Relaxed structures: Ta3Si2

In Ta3Si2, one Si atom in 12 was replaced by Ni, As or Sn. All runs used one cell of 30 atoms, in which the atoms and the lattice relaxed.

Ta3Si2 (P4/mbm), relaxed in r2SCAN+rVV10:
{"group": "P4/mbm", "cell": {"a": 6.667, "c": 3.491}, "sites": [["Si", "4g", 0.1281, 0.3719, 0], ["Ta", "2a", 0, 0, 0], ["Ta", "4h", 0.1704, 0.6704, 0.5]]}

Ta3Si2 (P4/mbm), relaxed in HSE06:
{"group": "P4/mbm", "cell": {"a": 6.666, "c": 3.509}, "sites": [["Si", "4g", 0.1285, 0.3715, 0], ["Ta", "2a", 0, 0, 0], ["Ta", "4h", 0.1705, 0.6705, 0.5]]}

Ta3Si2 (P4/mbm), relaxed in HISS:
{"group": "P4/mbm", "cell": {"a": 6.639, "c": 3.503}, "sites": [["Si", "4g", 0.1282, 0.3718, 0], ["Ta", "2a", 0, 0, 0], ["Ta", "4h", 0.1708, 0.6708, 0.5]]}

Ni substituting for Si in Ta3Si2 (P4/mbm), 1 in 12, relaxed in r2SCAN:
{"group": "Amm2", "cell": {"a": 10.453, "b": 9.466, "c": 9.425}, "sites": [["Ni", "2a", 0, 0, 0.8767], ["Si", "2a", 0, 0, 0.1177], ["Si", "4c", 0.3318, 0, 0.8733], ["Si", "4c", 0.3327, 0, 0.1273], ["Si", "4d", 0, 0.1276, 0.5009], ["Si", "8f", 0.3327, 0.1261, 0.5001], ["Ta", "2b", 0.5, 0, 0.3289], ["Ta", "2b", 0.5, 0, 0.6717], ["Ta", "4c", 0.1645, 0, 0.3263], ["Ta", "4c", 0.1659, 0, 0.6722], ["Ta", "4d", 0, 0.249, 0.7512], ["Ta", "4e", 0.5, 0.1722, 0.9999], ["Ta", "8f", 0.1674, 0.1729, 0.0005], ["Ta", "8f", 0.3328, 0.2493, 0.7502]]}

Ni substituting for Si in Ta3Si2 (P4/mbm), 1 in 12, relaxed in PBEsol:
{"group": "Amm2", "cell": {"a": 10.39, "b": 9.441, "c": 9.402}, "sites": [["Ni", "2a", 0, 0, 0.8763], ["Si", "2a", 0, 0, 0.1181], ["Si", "4c", 0.3319, 0, 0.8729], ["Si", "4c", 0.3327, 0, 0.1277], ["Si", "4d", 0, 0.128, 0.5009], ["Si", "8f", 0.3326, 0.1266, 0.5001], ["Ta", "2b", 0.5, 0, 0.3293], ["Ta", "2b", 0.5, 0, 0.6712], ["Ta", "4c", 0.1645, 0, 0.3267], ["Ta", "4c", 0.1657, 0, 0.6721], ["Ta", "4d", 0, 0.2488, 0.7514], ["Ta", "4e", 0.5, 0.172, 0.0001], ["Ta", "8f", 0.1674, 0.1725, 0.0002], ["Ta", "8f", 0.3329, 0.2493, 0.7502]]}

Ni substituting for Si in Ta3Si2 (P4/mbm), 1 in 12, relaxed in r2SCAN+rVV10:
{"group": "Amm2", "cell": {"a": 10.422, "b": 9.448, "c": 9.409}, "sites": [["Ni", "2a", 0, 0, 0.8767], ["Si", "2a", 0, 0, 0.1177], ["Si", "4c", 0.3318, 0, 0.8734], ["Si", "4c", 0.3327, 0, 0.1272], ["Si", "4d", 0, 0.1275, 0.5009], ["Si", "8f", 0.3327, 0.1261, 0.5001], ["Ta", "2b", 0.5, 0, 0.3288], ["Ta", "2b", 0.5, 0, 0.6717], ["Ta", "4c", 0.1646, 0, 0.3262], ["Ta", "4c", 0.1658, 0, 0.6723], ["Ta", "4d", 0, 0.249, 0.7512], ["Ta", "4e", 0.5, 0.1723, 0.9999], ["Ta", "8f", 0.1674, 0.1729, 0.0004], ["Ta", "8f", 0.3328, 0.2493, 0.7502]]}

Ni substituting for Si in Ta3Si2 (P4/mbm), 1 in 12, relaxed in HSE06:
{"group": "Amm2", "cell": {"a": 10.467, "b": 9.453, "c": 9.407}, "sites": [["Ni", "2a", 0, 0, 0.8775], ["Si", "2a", 0, 0, 0.1172], ["Si", "4c", 0.3315, 0, 0.873], ["Si", "4c", 0.3328, 0, 0.1275], ["Si", "4d", 0, 0.1279, 0.5009], ["Si", "8f", 0.3327, 0.1263, 0.5001], ["Ta", "2b", 0.5, 0, 0.3288], ["Ta", "2b", 0.5, 0, 0.6717], ["Ta", "4c", 0.1643, 0, 0.326], ["Ta", "4c", 0.1659, 0, 0.6718], ["Ta", "4d", 0, 0.2489, 0.7512], ["Ta", "4e", 0.5, 0.1725, 0.9997], ["Ta", "8f", 0.1674, 0.1732, 0.0009], ["Ta", "8f", 0.3326, 0.2494, 0.7502]]}

As substituting for Si in Ta3Si2 (P4/mbm), 1 in 12, relaxed in r2SCAN:
{"group": "Amm2", "cell": {"a": 10.538, "b": 9.44, "c": 9.47}, "sites": [["As", "2a", 0, 0, 0.8673], ["Si", "2a", 0, 0, 0.1344], ["Si", "4c", 0.3332, 0, 0.8714], ["Si", "4c", 0.3341, 0, 0.1287], ["Si", "4d", 0, 0.1288, 0.4993], ["Si", "8f", 0.3346, 0.1289, 0.4993], ["Ta", "2b", 0.5, 0, 0.3292], ["Ta", "2b", 0.5, 0, 0.6692], ["Ta", "4c", 0.168, 0, 0.3319], ["Ta", "4c", 0.1699, 0, 0.6652], ["Ta", "4d", 0, 0.2489, 0.2488], ["Ta", "4e", 0.5, 0.1695, 0.9995], ["Ta", "8f", 0.1683, 0.1708, 0.0036], ["Ta", "8f", 0.3333, 0.2498, 0.7497]]}

As substituting for Si in Ta3Si2 (P4/mbm), 1 in 12, relaxed in PBEsol:
{"group": "Amm2", "cell": {"a": 10.454, "b": 9.423, "c": 9.456}, "sites": [["As", "2a", 0, 0, 0.8669], ["Si", "2a", 0, 0, 0.1348], ["Si", "4c", 0.3331, 0, 0.8708], ["Si", "4c", 0.334, 0, 0.1292], ["Si", "4d", 0, 0.1292, 0.4993], ["Si", "8f", 0.3345, 0.1295, 0.4994], ["Ta", "2b", 0.5, 0, 0.3296], ["Ta", "2b", 0.5, 0, 0.6687], ["Ta", "4c", 0.168, 0, 0.3324], ["Ta", "4c", 0.1696, 0, 0.6648], ["Ta", "4d", 0, 0.2491, 0.2489], ["Ta", "4e", 0.5, 0.1687, 0.9995], ["Ta", "8f", 0.1679, 0.1699, 0.0034], ["Ta", "8f", 0.3332, 0.2499, 0.7498]]}

As substituting for Si in Ta3Si2 (P4/mbm), 1 in 12, relaxed in r2SCAN+rVV10:
{"group": "Amm2", "cell": {"a": 10.508, "b": 9.423, "c": 9.452}, "sites": [["As", "2a", 0, 0, 0.8675], ["Si", "2a", 0, 0, 0.1343], ["Si", "4c", 0.3333, 0, 0.8715], ["Si", "4c", 0.334, 0, 0.1286], ["Si", "4d", 0, 0.1287, 0.4994], ["Si", "8f", 0.3346, 0.1289, 0.4993], ["Ta", "2b", 0.5, 0, 0.3291], ["Ta", "2b", 0.5, 0, 0.6692], ["Ta", "4c", 0.1679, 0, 0.3318], ["Ta", "4c", 0.1697, 0, 0.6655], ["Ta", "4d", 0, 0.2489, 0.2488], ["Ta", "4e", 0.5, 0.1696, 0.9995], ["Ta", "8f", 0.1682, 0.1708, 0.0034], ["Ta", "8f", 0.3333, 0.2498, 0.7498]]}

As substituting for Si in Ta3Si2 (P4/mbm), 1 in 12, relaxed in HSE06:
{"group": "Amm2", "cell": {"a": 10.559, "b": 9.423, "c": 9.447}, "sites": [["As", "2a", 0, 0, 0.8673], ["Si", "2a", 0, 0, 0.1348], ["Si", "4c", 0.3333, 0, 0.871], ["Si", "4c", 0.334, 0, 0.1291], ["Si", "4d", 0, 0.1292, 0.4993], ["Si", "8f", 0.3345, 0.1294, 0.4994], ["Ta", "2b", 0.5, 0, 0.3293], ["Ta", "2b", 0.5, 0, 0.6691], ["Ta", "4c", 0.168, 0, 0.3319], ["Ta", "4c", 0.1696, 0, 0.6658], ["Ta", "4d", 0, 0.2491, 0.2488], ["Ta", "4e", 0.5, 0.1695, 0.9993], ["Ta", "8f", 0.1681, 0.1706, 0.0032], ["Ta", "8f", 0.3334, 0.2498, 0.7497]]}

Sn substituting for Si in Ta3Si2 (P4/mbm), 1 in 12, relaxed in r2SCAN:
{"group": "Amm2", "cell": {"a": 10.556, "b": 9.526, "c": 9.519}, "sites": [["Si", "2a", 0, 0, 0.1359], ["Si", "4c", 0.3319, 0, 0.8719], ["Si", "4c", 0.3339, 0, 0.1286], ["Si", "4d", 0, 0.1283, 0.5007], ["Si", "8f", 0.338, 0.1278, 0.4976], ["Sn", "2a", 0, 0, 0.8677], ["Ta", "2b", 0.5, 0, 0.3276], ["Ta", "2b", 0.5, 0, 0.6691], ["Ta", "4c", 0.169, 0, 0.3322], ["Ta", "4c", 0.1759, 0, 0.6578], ["Ta", "4d", 0, 0.2419, 0.2474], ["Ta", "4e", 0.5, 0.169, 0.9999], ["Ta", "8f", 0.1725, 0.1771, 0.0085], ["Ta", "8f", 0.3353, 0.2491, 0.7496]]}

Sn substituting for Si in Ta3Si2 (P4/mbm), 1 in 12, relaxed in PBEsol:
{"group": "Amm2", "cell": {"a": 10.478, "b": 9.503, "c": 9.503}, "sites": [["Si", "2a", 0, 0, 0.1359], ["Si", "4c", 0.3313, 0, 0.8714], ["Si", "4c", 0.3339, 0, 0.1291], ["Si", "4d", 0, 0.1289, 0.5004], ["Si", "8f", 0.3382, 0.1284, 0.4976], ["Sn", "2a", 0, 0, 0.8673], ["Ta", "2b", 0.5, 0, 0.3276], ["Ta", "2b", 0.5, 0, 0.6691], ["Ta", "4c", 0.1691, 0, 0.3324], ["Ta", "4c", 0.1756, 0, 0.6571], ["Ta", "4d", 0, 0.242, 0.2474], ["Ta", "4e", 0.5, 0.1679, 0.9999], ["Ta", "8f", 0.1724, 0.1763, 0.009], ["Ta", "8f", 0.3354, 0.2491, 0.7496]]}

Sn substituting for Si in Ta3Si2 (P4/mbm), 1 in 12, relaxed in r2SCAN+rVV10:
{"group": "Amm2", "cell": {"a": 10.524, "b": 9.507, "c": 9.502}, "sites": [["Si", "2a", 0, 0, 0.1357], ["Si", "4c", 0.3318, 0, 0.872], ["Si", "4c", 0.3339, 0, 0.1285], ["Si", "4d", 0, 0.1283, 0.5007], ["Si", "8f", 0.3379, 0.1277, 0.4977], ["Sn", "2a", 0, 0, 0.8678], ["Ta", "2b", 0.5, 0, 0.3276], ["Ta", "2b", 0.5, 0, 0.6693], ["Ta", "4c", 0.169, 0, 0.3321], ["Ta", "4c", 0.1756, 0, 0.658], ["Ta", "4d", 0, 0.242, 0.2474], ["Ta", "4e", 0.5, 0.1691, 0.9999], ["Ta", "8f", 0.1724, 0.1772, 0.0083], ["Ta", "8f", 0.3353, 0.2491, 0.7496]]}

Sn substituting for Si in Ta3Si2 (P4/mbm), 1 in 12, relaxed in HSE06:
{"group": "Amm2", "cell": {"a": 10.578, "b": 9.51, "c": 9.496}, "sites": [["Si", "2a", 0, 0, 0.1361], ["Si", "4c", 0.3322, 0, 0.8714], ["Si", "4c", 0.3339, 0, 0.129], ["Si", "4d", 0, 0.1288, 0.5009], ["Si", "8f", 0.3378, 0.1281, 0.4976], ["Sn", "2a", 0, 0, 0.8676], ["Ta", "2b", 0.5, 0, 0.328], ["Ta", "2b", 0.5, 0, 0.6686], ["Ta", "4c", 0.1688, 0, 0.3324], ["Ta", "4c", 0.176, 0, 0.6581], ["Ta", "4d", 0, 0.2418, 0.2474], ["Ta", "4e", 0.5, 0.1693, 0.9998], ["Ta", "8f", 0.1725, 0.1772, 0.0084], ["Ta", "8f", 0.3354, 0.2491, 0.7495]]}

Sn substituting for Si in Ta3Si2 (P4/mbm), 1 in 12, relaxed in HISS:
{"group": "Amm2", "cell": {"a": 10.557, "b": 9.473, "c": 9.455}, "sites": [["Si", "2a", 0, 0, 0.136], ["Si", "4c", 0.3322, 0, 0.8717], ["Si", "4c", 0.3339, 0, 0.1287], ["Si", "4d", 0, 0.1285, 0.5008], ["Si", "8f", 0.3377, 0.1278, 0.4978], ["Sn", "2a", 0, 0, 0.8681], ["Ta", "2b", 0.5, 0, 0.328], ["Ta", "2b", 0.5, 0, 0.669], ["Ta", "4c", 0.1688, 0, 0.3322], ["Ta", "4c", 0.1757, 0, 0.6586], ["Ta", "4d", 0, 0.2421, 0.2473], ["Ta", "4e", 0.5, 0.1695, 0.9997], ["Ta", "8f", 0.1725, 0.1774, 0.0078], ["Ta", "8f", 0.3353, 0.2491, 0.7495]]}
